Relaxed structures: NaNbS2

In NaNbS2, one Na atom in 8 was replaced by Li or Mg. All runs used one cell of 32 atoms, in which the atoms and the lattice relaxed.

NaNbS2 (P63/mmc), relaxed in r2SCAN (VASP):
{"group": "P6_3/mmc", "cell": {"a": 3.413, "c": 14.119}, "sites": [["Na", "2a", 0, 0, 0], ["Nb", "2b", 0, 0, 0.25], ["S", "4f", "1/3", "2/3", 0.14]]}

Li substituting for Na in NaNbS2 (P63/mmc), 1 in 8, relaxed in r2SCAN (VASP):
{"group": "P-3m1", "cell": {"a": 6.816, "c": 13.998}, "sites": [["Li", "1a", 0, 0, 0], ["Na", "1b", 0, 0, 0.5], ["Na", "3e", 0, 0.5, 0], ["Na", "3f", 0, 0.5, 0.5], ["Nb", "2c", 0, 0, 0.248], ["Nb", "6i", 0.0001, 0.5, 0.2475], ["S", "2d", "1/3", "2/3", 0.6414], ["S", "2d", "1/3", "2/3", 0.8624], ["S", "6i", 0.1648, 0.3296, 0.1361], ["S", "6i", 0.1668, 0.3336, 0.3586]]}

Li substituting for Na in NaNbS2 (P63/mmc), 1 in 8, relaxed in PBE (VASP):
{"group": "P-3m1", "cell": {"a": 6.83, "c": 14.137}, "sites": [["Li", "1a", 0, 0, 0], ["Na", "1b", 0, 0, 0.5], ["Na", "3e", 0, 0.5, 0], ["Na", "3f", 0, 0.5, 0.5], ["Nb", "2c", 0, 0, 0.2479], ["Nb", "6i", 0.0005, 0.5002, 0.2473], ["S", "2d", "1/3", "2/3", 0.6427], ["S", "2d", "1/3", "2/3", 0.8613], ["S", "6i", 0.1646, 0.3293, 0.137], ["S", "6i", 0.1669, 0.3337, 0.3574]]}

Mg substituting for Na in NaNbS2 (P63/mmc), 1 in 8, relaxed in r2SCAN (VASP):
{"group": "P-3m1", "cell": {"a": 6.816, "c": 14.022}, "sites": [["Mg", "1a", 0, 0, 0], ["Na", "1b", 0, 0, 0.5], ["Na", "3e", 0, 0.5, 0], ["Na", "3f", 0, 0.5, 0.5], ["Nb", "2c", 0, 0, 0.2485], ["Nb", "6i", 0, 0.5, 0.2472], ["S", "2d", "1/3", "2/3", 0.6418], ["S", "2d", "1/3", "2/3", 0.8631], ["S", "6i", 0.1638, 0.3276, 0.1347], ["S", "6i", 0.1671, 0.3342, 0.3584]]}

Mg substituting for Na in NaNbS2 (P63/mmc), 1 in 8, relaxed in PBE (VASP):
{"group": "P-3m1", "cell": {"a": 6.828, "c": 14.198}, "sites": [["Mg", "1a", 0, 0, 0], ["Na", "1b", 0, 0, 0.5], ["Na", "3e", 0, 0.5, 0], ["Na", "3f", 0, 0.5, 0.5], ["Nb", "2c", 0, 0, 0.2487], ["Nb", "6i", 0.0001, 0.5, 0.7525], ["S", "2d", "1/3", "2/3", 0.6428], ["S", "2d", "1/3", "2/3", 0.8615], ["S", "6i", 0.1641, 0.3281, 0.137], ["S", "6i", 0.1671, 0.3342, 0.3574]]}
